Relaxed structures: Hf2MoWO10

Biaxial strain was applied to Hf2MoWO10 in the (001) plane. Positive strain is tensile. Indices refer to the conventional cell of the ordered crystal (Pm). The atoms and the rest of the lattice relaxed, so that the only stress is the imposed one.

Hf2MoWO10 (Pm), relaxed in r2SCAN (VASP):
{"group": "Pm", "cell": {"a": 6.432, "b": 3.763, "c": 7.427, "beta": 90.89}, "sites": [["Hf", "1a", 0.0093, 0, 0.2655], ["Hf", "1a", 0.5445, 0, 0.0219], ["Mo", "1a", 0.0173, 0, 0.7631], ["O", "1a", 0.1627, 0, 0.5276], ["O", "1a", 0.2597, 0, 0.8599], ["O", "1a", 0.3114, 0, 0.2071], ["O", "1a", 0.6603, 0, 0.6462], ["O", "1a", 0.6716, 0, 0.2857], ["O", "1a", 0.8876, 0, 0.9882], ["O", "1b", 0.4397, 0.5, 0.4707], ["O", "1b", 0.5553, 0.5, 0.9507], ["O", "1b", 0.9597, 0.5, 0.3151], ["O", "1b", 0.9733, 0.5, 0.7333], ["W", "1a", 0.4734, 0, 0.4649]]}

Hf2MoWO10 (Pm), relaxed in PBEsol (VASP):
{"group": "Pm", "cell": {"a": 6.401, "b": 3.762, "c": 7.398, "beta": 91.4}, "sites": [["Hf", "1a", 0.0077, 0, 0.2655], ["Hf", "1a", 0.5436, 0, 0.0206], ["Mo", "1a", 0.0127, 0, 0.7614], ["O", "1a", 0.1643, 0, 0.528], ["O", "1a", 0.2571, 0, 0.8621], ["O", "1a", 0.3121, 0, 0.2088], ["O", "1a", 0.6686, 0, 0.6448], ["O", "1a", 0.6721, 0, 0.2851], ["O", "1a", 0.8856, 0, 0.9884], ["O", "1b", 0.4424, 0.5, 0.4727], ["O", "1b", 0.554, 0.5, 0.9476], ["O", "1b", 0.9599, 0.5, 0.3179], ["O", "1b", 0.9728, 0.5, 0.7327], ["W", "1a", 0.4729, 0, 0.4645]]}

Hf2MoWO10 (Pm), -0.5% biaxial strain in the (001) plane, relaxed in r2SCAN (VASP):
{"group": "Pm", "cell": {"a": 6.4, "b": 3.744, "c": 7.452, "beta": 90.82}, "sites": [["Hf", "1a", 0.0083, 0, 0.2667], ["Hf", "1a", 0.5443, 0, 0.0219], ["Mo", "1a", 0.017, 0, 0.7633], ["O", "1a", 0.1631, 0, 0.5283], ["O", "1a", 0.2609, 0, 0.8591], ["O", "1a", 0.3106, 0, 0.2066], ["O", "1a", 0.6624, 0, 0.6444], ["O", "1a", 0.671, 0, 0.2844], ["O", "1a", 0.8889, 0, 0.9891], ["O", "1b", 0.439, 0.5, 0.4702], ["O", "1b", 0.557, 0.5, 0.9485], ["O", "1b", 0.9583, 0.5, 0.32], ["O", "1b", 0.9713, 0.5, 0.733], ["W", "1a", 0.4739, 0, 0.4647]]}

Hf2MoWO10 (Pm), -0.5% biaxial strain in the (001) plane, relaxed in PBEsol (VASP):
{"group": "Pm", "cell": {"a": 6.369, "b": 3.743, "c": 7.422, "beta": 91.3}, "sites": [["Hf", "1a", 0.007, 0, 0.2666], ["Hf", "1a", 0.5437, 0, 0.0205], ["Mo", "1a", 0.0125, 0, 0.7616], ["O", "1a", 0.1643, 0, 0.5285], ["O", "1a", 0.2585, 0, 0.8611], ["O", "1a", 0.3115, 0, 0.2082], ["O", "1a", 0.6698, 0, 0.6435], ["O", "1a", 0.6715, 0, 0.284], ["O", "1a", 0.8871, 0, 0.9892], ["O", "1b", 0.4415, 0.5, 0.4723], ["O", "1b", 0.5558, 0.5, 0.9455], ["O", "1b", 0.9586, 0.5, 0.3223], ["O", "1b", 0.9709, 0.5, 0.7324], ["W", "1a", 0.4733, 0, 0.4643]]}

Hf2MoWO10 (Pm), +0.5% biaxial strain in the (001) plane, relaxed in r2SCAN (VASP):
{"group": "Pm", "cell": {"a": 6.465, "b": 3.782, "c": 7.404, "beta": 90.92}, "sites": [["Hf", "1a", 0.0103, 0, 0.2644], ["Hf", "1a", 0.5449, 0, 0.0218], ["Mo", "1a", 0.018, 0, 0.7631], ["O", "1a", 0.1621, 0, 0.527], ["O", "1a", 0.2588, 0, 0.8607], ["O", "1a", 0.3122, 0, 0.2074], ["O", "1a", 0.6576, 0, 0.6481], ["O", "1a", 0.6722, 0, 0.2869], ["O", "1a", 0.8864, 0, 0.9875], ["O", "1b", 0.44, 0.5, 0.4708], ["O", "1b", 0.5539, 0.5, 0.953], ["O", "1b", 0.9612, 0.5, 0.3103], ["O", "1b", 0.9752, 0.5, 0.7338], ["W", "1a", 0.4729, 0, 0.465]]}

Hf2MoWO10 (Pm), +0.5% biaxial strain in the (001) plane, relaxed in PBEsol (VASP):
{"group": "Pm", "cell": {"a": 6.433, "b": 3.781, "c": 7.376, "beta": 91.47}, "sites": [["Hf", "1a", 0.0086, 0, 0.2645], ["Hf", "1a", 0.5437, 0, 0.0206], ["Mo", "1a", 0.013, 0, 0.7613], ["O", "1a", 0.1641, 0, 0.5275], ["O", "1a", 0.256, 0, 0.863], ["O", "1a", 0.3128, 0, 0.2092], ["O", "1a", 0.6669, 0, 0.6462], ["O", "1a", 0.6727, 0, 0.2862], ["O", "1a", 0.8842, 0, 0.9876], ["O", "1b", 0.443, 0.5, 0.4727], ["O", "1b", 0.5524, 0.5, 0.9499], ["O", "1b", 0.9613, 0.5, 0.3133], ["O", "1b", 0.9746, 0.5, 0.7331], ["W", "1a", 0.4725, 0, 0.4647]]}

Hf2MoWO10 (Pm), +1% biaxial strain in the (001) plane, relaxed in r2SCAN (VASP):
{"group": "Pm", "cell": {"a": 6.497, "b": 3.801, "c": 7.383, "beta": 90.91}, "sites": [["Hf", "1a", 0.0115, 0, 0.2634], ["Hf", "1a", 0.5455, 0, 0.0217], ["Mo", "1a", 0.0191, 0, 0.7633], ["O", "1a", 0.1613, 0, 0.5264], ["O", "1a", 0.2583, 0, 0.8614], ["O", "1a", 0.313, 0, 0.2076], ["O", "1a", 0.6539, 0, 0.6503], ["O", "1a", 0.6728, 0, 0.2883], ["O", "1a", 0.8854, 0, 0.9868], ["O", "1b", 0.4401, 0.5, 0.4707], ["O", "1b", 0.5527, 0.5, 0.9555], ["O", "1b", 0.9627, 0.5, 0.3052], ["O", "1b", 0.9773, 0.5, 0.7344], ["W", "1a", 0.4723, 0, 0.4651]]}

Hf2MoWO10 (Pm), +1% biaxial strain in the (001) plane, relaxed in PBEsol (VASP):
{"group": "Pm", "cell": {"a": 6.465, "b": 3.8, "c": 7.354, "beta": 91.48}, "sites": [["Hf", "1a", 0.0095, 0, 0.2636], ["Hf", "1a", 0.544, 0, 0.0206], ["Mo", "1a", 0.0138, 0, 0.7615], ["O", "1a", 0.1636, 0, 0.527], ["O", "1a", 0.2552, 0, 0.8637], ["O", "1a", 0.3134, 0, 0.2094], ["O", "1a", 0.6644, 0, 0.6478], ["O", "1a", 0.6732, 0, 0.2872], ["O", "1a", 0.8832, 0, 0.987], ["O", "1b", 0.4434, 0.5, 0.4727], ["O", "1b", 0.551, 0.5, 0.9521], ["O", "1b", 0.9627, 0.5, 0.3089], ["O", "1b", 0.9765, 0.5, 0.7337], ["W", "1a", 0.4721, 0, 0.4649]]}

Hf2MoWO10 (Pm), +1% biaxial strain in the (001) plane, other dimensions held, relaxed in r2SCAN (VASP):
{"group": "Pm", "cell": {"a": 6.497, "b": 3.801, "c": 7.427, "beta": 90.9}, "sites": [["Hf", "1a", 0.011, 0, 0.2648], ["Hf", "1a", 0.5449, 0, 0.0234], ["Mo", "1a", 0.0198, 0, 0.7644], ["O", "1a", 0.1616, 0, 0.5267], ["O", "1a", 0.2595, 0, 0.8609], ["O", "1a", 0.3117, 0, 0.207], ["O", "1a", 0.6532, 0, 0.648], ["O", "1a", 0.6721, 0, 0.2875], ["O", "1a", 0.8866, 0, 0.9865], ["O", "1b", 0.4401, 0.5, 0.4686], ["O", "1b", 0.5537, 0.5, 0.9569], ["O", "1b", 0.9619, 0.5, 0.3059], ["O", "1b", 0.978, 0.5, 0.735], ["W", "1a", 0.4719, 0, 0.4643]]}

Hf2MoWO10 (Pm), +1% biaxial strain in the (001) plane, other dimensions held, relaxed in PBEsol (VASP):
{"group": "Pm", "cell": {"a": 6.465, "b": 3.8, "c": 7.398, "beta": 91.41}, "sites": [["Hf", "1a", 0.0092, 0, 0.2648], ["Hf", "1a", 0.5437, 0, 0.022], ["Mo", "1a", 0.0147, 0, 0.7626], ["O", "1a", 0.1636, 0, 0.5273], ["O", "1a", 0.2564, 0, 0.8631], ["O", "1a", 0.3123, 0, 0.2089], ["O", "1a", 0.6632, 0, 0.6457], ["O", "1a", 0.6727, 0, 0.2865], ["O", "1a", 0.8842, 0, 0.9869], ["O", "1b", 0.4431, 0.5, 0.4706], ["O", "1b", 0.5518, 0.5, 0.9536], ["O", "1b", 0.9622, 0.5, 0.3096], ["O", "1b", 0.977, 0.5, 0.7345], ["W", "1a", 0.4718, 0, 0.464]]}
